Relaxed structures: MgAg3

The outermost plane of Ag on both faces of a (0001) film of MgAg3 was replaced by Cu, Zn or Cd. The film has 12 atoms in its cell. They relaxed, at the in-plane lattice that an earlier step gave it.

A (0001) film of MgAg3, about 7 Å thick, relaxed in PBEsol (our DFT code):
12
Lattice="5.7561 0 0 -2.8781 4.985 0 0 0 17.7295" pbc="T T F"
Mg 2.878 1.662 6.427
Ag 0 1.669 6.505
Ag -1.433 4.15 6.505
Ag 1.433 4.15 6.505
Ag 1.445 0.834 8.865
Ag 4.311 0.834 8.865
Mg 0 3.323 8.865
Ag 2.878 3.316 8.865
Ag 0 1.669 11.225
Ag -1.433 4.15 11.225
Ag 1.433 4.15 11.225
Mg 2.878 1.662 11.303

A (0001) film of MgAg3, about 7 Å thick, relaxed in r2SCAN (VASP):
12
Lattice="5.7561 0 0 -2.8781 4.985 0 0 0 17.7295" pbc="T T F"
Mg 2.878 1.662 6.404
Ag 0 1.669 6.456
Ag -1.433 4.151 6.456
Ag 1.433 4.151 6.456
Ag 1.446 0.835 8.865
Ag 4.31 0.835 8.865
Mg 0 3.323 8.865
Ag 2.878 3.315 8.865
Ag 0 1.669 11.274
Mg 2.878 1.662 11.325
Ag -1.433 4.151 11.274
Ag 1.433 4.151 11.274

A (0001) film of MgAg3, about 7 Å thick, relaxed in BLYP (SIESTA):
12
Lattice="5.7561 0 0 -2.8781 4.985 0 0 0 17.7295" pbc="T T F"
Ag 0 1.667 6.268
Mg 2.878 1.662 6.325
Ag -1.435 4.152 6.268
Ag 1.435 4.152 6.268
Ag 1.441 0.832 8.865
Ag 4.315 0.832 8.865
Mg 0 3.323 8.865
Ag 2.878 3.321 8.865
Mg 2.878 1.662 11.404
Ag 0 1.667 11.462
Ag -1.435 4.152 11.462
Ag 1.435 4.152 11.462

A (0001) film of MgAg3, about 7 Å thick, with Cu for the outermost Ag, relaxed in PBEsol (our DFT code):
12
Lattice="5.7561 0 0 -2.8781 4.985 0 0 0 17.8768" pbc="T T F"
Mg 2.878 1.662 6.632
Cu 0 1.825 6.832
Cu -1.297 4.072 6.832
Cu 1.297 4.072 6.832
Ag 1.412 0.815 8.938
Ag 4.344 0.815 8.938
Mg 0 3.323 8.938
Ag 2.878 3.354 8.938
Cu 0 1.825 11.045
Cu -1.297 4.072 11.045
Cu 1.297 4.072 11.045
Mg 2.878 1.662 11.245

A (0001) film of MgAg3, about 7 Å thick, with Cu for the outermost Ag, relaxed in r2SCAN (VASP):
12
Lattice="5.7561 0 0 -2.8781 4.985 0 0 0 17.8768" pbc="T T F"
Mg 2.878 1.662 6.605
Cu 0 1.823 6.808
Cu -1.299 4.073 6.808
Cu 1.299 4.073 6.808
Ag 1.416 0.817 8.938
Ag 4.34 0.817 8.938
Mg 0 3.323 8.938
Ag 2.878 3.35 8.938
Cu 0 1.823 11.069
Cu -1.299 4.073 11.069
Cu 1.299 4.073 11.069
Mg 2.878 1.662 11.272

A (0001) film of MgAg3, about 7 Å thick, with Cu for the outermost Ag, relaxed in BLYP (SIESTA):
12
Lattice="5.7561 0 0 -2.8781 4.985 0 0 0 17.8768" pbc="T T F"
Mg 2.878 1.662 6.46
Cu 0 1.785 6.679
Cu -1.332 4.092 6.679
Cu 1.332 4.092 6.679
Ag 1.432 0.827 8.938
Ag 4.324 0.827 8.938
Mg 0 3.323 8.938
Ag 2.878 3.332 8.938
Cu 0 1.785 11.198
Cu -1.332 4.092 11.198
Cu 1.332 4.092 11.198
Mg 2.878 1.662 11.416

A (0001) film of MgAg3, about 7 Å thick, with Zn for the outermost Ag, relaxed in PBEsol (our DFT code):
12
Lattice="5.7561 0 0 -2.8781 4.985 0 0 0 17.8768" pbc="T T F"
Zn 0 1.591 6.625
Mg 2.878 1.662 6.56
Zn -1.5 4.189 6.625
Zn 1.5 4.189 6.625
Ag 1.436 0.829 8.938
Ag 4.32 0.829 8.938
Mg 0 3.323 8.938
Ag 2.878 3.326 8.938
Zn 0 1.591 11.251
Mg 2.878 1.662 11.317
Zn -1.5 4.189 11.251
Zn 1.5 4.189 11.251

A (0001) film of MgAg3, about 7 Å thick, with Zn for the outermost Ag, relaxed in r2SCAN (VASP):
12
Lattice="5.7561 0 0 -2.8781 4.985 0 0 0 17.8768" pbc="T T F"
Mg 2.878 1.662 6.536
Zn 0 1.6 6.584
Zn -1.492 4.185 6.584
Zn 1.492 4.185 6.584
Ag 1.438 0.83 8.938
Ag 4.319 0.83 8.938
Mg 0 3.323 8.938
Ag 2.878 3.325 8.938
Zn 0 1.6 11.292
Mg 2.878 1.662 11.341
Zn -1.492 4.185 11.292
Zn 1.492 4.185 11.292

A (0001) film of MgAg3, about 7 Å thick, with Zn for the outermost Ag, relaxed in BLYP (SIESTA):
12
Lattice="5.7561 0 0 -2.8781 4.985 0 0 0 17.8768" pbc="T T F"
Zn 0 1.636 6.345
Zn -1.461 4.167 6.345
Zn 1.461 4.167 6.345
Mg 2.878 1.662 6.45
Ag 1.434 0.828 8.938
Ag 4.322 0.828 8.938
Mg 0 3.323 8.938
Ag 2.878 3.329 8.938
Mg 2.878 1.662 11.427
Zn 0 1.636 11.532
Zn -1.461 4.167 11.532
Zn 1.461 4.167 11.532

A (0001) film of MgAg3, about 7 Å thick, with Cd for the outermost Ag, relaxed in PBEsol (our DFT code):
12
Lattice="5.7561 0 0 -2.8781 4.985 0 0 0 17.8768" pbc="T T F"
Cd 0 1.653 6.29
Cd -1.447 4.159 6.29
Cd 1.447 4.159 6.29
Mg 2.878 1.662 6.624
Ag 1.427 0.824 8.938
Ag 4.329 0.824 8.938
Mg 0 3.323 8.938
Ag 2.878 3.338 8.938
Mg 2.878 1.662 11.253
Cd 0 1.653 11.587
Cd -1.447 4.159 11.587
Cd 1.447 4.159 11.587

A (0001) film of MgAg3, about 7 Å thick, with Cd for the outermost Ag, relaxed in r2SCAN (VASP):
12
Lattice="5.7561 0 0 -2.8781 4.985 0 0 0 17.8768" pbc="T T F"
Cd 0 1.655 6.219
Cd -1.445 4.158 6.219
Cd 1.445 4.158 6.219
Mg 2.878 1.662 6.612
Ag 1.426 0.823 8.938
Ag 4.33 0.823 8.938
Mg 0 3.323 8.938
Ag 2.878 3.338 8.938
Mg 2.878 1.662 11.265
Cd 0 1.655 11.658
Cd -1.445 4.158 11.658
Cd 1.445 4.158 11.658

A (0001) film of MgAg3, about 7 Å thick, with Cd for the outermost Ag, relaxed in BLYP (SIESTA):
12
Lattice="5.7561 0 0 -2.8781 4.985 0 0 0 17.8768" pbc="T T F"
Cd 0 1.654 5.8
Cd -1.445 4.158 5.8
Cd 1.445 4.158 5.8
Mg 2.878 1.662 6.604
Ag 1.415 0.817 8.938
Ag 4.341 0.817 8.938
Mg 0 3.323 8.938
Ag 2.878 3.351 8.938
Mg 2.878 1.662 11.273
Cd 0 1.654 12.076
Cd -1.445 4.158 12.076
Cd 1.445 4.158 12.076
